Relaxed structures: InGa5As6

Shear strain was applied to InGa5As6 between [001] and [100]. The strain is the decrease of the right angle between them, in hundredths of a radian. Indices refer to the conventional cell of the ordered crystal (Pmm2). On the cubic axes of the simpler crystal in which Ga and In aren't told apart, [001] is of the type <100> and [100] is of the type <110>. Only the atoms relaxed in the strained cells.

InGa5As6 (Pmm2), +2.25% shear strain between [001] and [100], relaxed in PBEsol (VASP):
{"group": "Pm", "cell": {"a": 4.05, "b": 12.188, "c": 5.723, "beta": 91.29}, "sites": [["As", "1a", 0.4976, 0, 0.7549], ["As", "1b", 0.9978, 0.5, 0.2174], ["As", "2c", 0.4975, 0.3227, 0.7568], ["As", "2c", 0.9979, 0.1641, 0.2553], ["Ga", "1a", 0.0015, 0, 0.0023], ["Ga", "2c", 0.0021, 0.3267, 0.9994], ["Ga", "2c", 0.5019, 0.1621, 0.5015], ["In", "1b", 0.5042, 0.5, 0.4995]]}

InGa5As6 (Pmm2), +4.5% shear strain between [001] and [100], relaxed in PBEsol (VASP):
{"group": "Pm", "cell": {"a": 4.051, "b": 12.188, "c": 5.724, "beta": 92.58}, "sites": [["As", "1a", 0.495, 0, 0.7548], ["As", "1b", 0.9962, 0.5, 0.2172], ["As", "2c", 0.4946, 0.3228, 0.7565], ["As", "2c", 0.9959, 0.1641, 0.2551], ["Ga", "1a", 0.0028, 0, 0.0026], ["Ga", "2c", 0.0038, 0.3266, 0.9995], ["Ga", "2c", 0.5041, 0.1621, 0.5018], ["In", "1b", 0.5092, 0.5, 0.4997]]}

InGa5As6 (Pmm2), +6.75% shear strain between [001] and [100], relaxed in PBEsol (VASP):
{"group": "Pm", "cell": {"a": 4.052, "b": 12.188, "c": 5.726, "beta": 93.87}, "sites": [["As", "1a", 0.4924, 0, 0.7545], ["As", "1b", 0.9948, 0.5, 0.217], ["As", "2c", 0.4917, 0.3229, 0.7561], ["As", "2c", 0.9937, 0.1641, 0.2549], ["Ga", "1a", 0.0043, 0, 0.003], ["Ga", "2c", 0.0055, 0.3267, 0.9997], ["Ga", "2c", 0.5062, 0.1621, 0.5021], ["In", "1b", 0.5144, 0.5, 0.5]]}
